Crystal record: SrRh2Al2 (P4/nmm)

The starting structure is a calculated one from the Open Quantum Materials Database.

How was it computed?
We optimised the atoms and lattice with plane-wave r2SCAN in VASP, keeping the symmetry. For comparison we relaxed it with PBEsol (VASP) and the machine-learned potential PET-OMat-S.

Computing times, on virtual CPUs of a shared AMD EPYC server
Method | k-points | One run
r2SCAN (VASP) | 8×8×3 | not given
r2SCAN (GPAW) | 8×8×3 | 2.3 min on 8 CPUs
PBEsol (VASP) | 8×8×3 | not given
v2-sregTM (VASP) | 8×8×3 | not given
PET-OMat-S | n/a | under 1 s on 1 CPU
One run is the wall time to compute the 10-atom cell from scratch, at fixed geometry with those k-points, plus any analysis of its bands, orbitals and charges, which differs between methods.

The density of states is a broadened average over interpolated bands, and can be 20% or more from the value at the Fermi level itself.

Where are the atoms?
The crystal is tetragonal, P4/nmm (No. 129, origin choice 1), with a = 4.350 Å, c = 10.057 Å. Its sites are Al 2b (0, 0, 1/2), 2c (0, 1/2, 0.1162); Sr 2c (1/2, 0, 0.2399); Rh 2a (0, 0, 0), 2c (0, 1/2, 0.3761).

What does the calculation predict?
Formation energy (eV/atom): r2SCAN gives −0.795, PBEsol gives −0.697, PET-OMat-S gives −0.735
Volume per atom (Å³): r2SCAN gives 19.03, PBEsol gives 18.68, PET-OMat-S gives 19.44
Bulk modulus (GPa): PBEsol gives 102, PET-OMat-S gives 88
Density of states at E_F (states/eV per atom): r2SCAN gives 0.41, PBEsol gives 0.44
Shear modulus (GPa): PBEsol gives 36, PET-OMat-S gives 37
Debye temperature from elasticity (K): PBEsol gives 305, PET-OMat-S gives 308
Highest phonon at Γ (cm⁻¹): PBEsol gives 338, PET-OMat-S gives 327

It has no band gap in r2SCAN.

What is known of its stability?
At 0 K, PBEsol finds no imaginary vibration at the zone centre.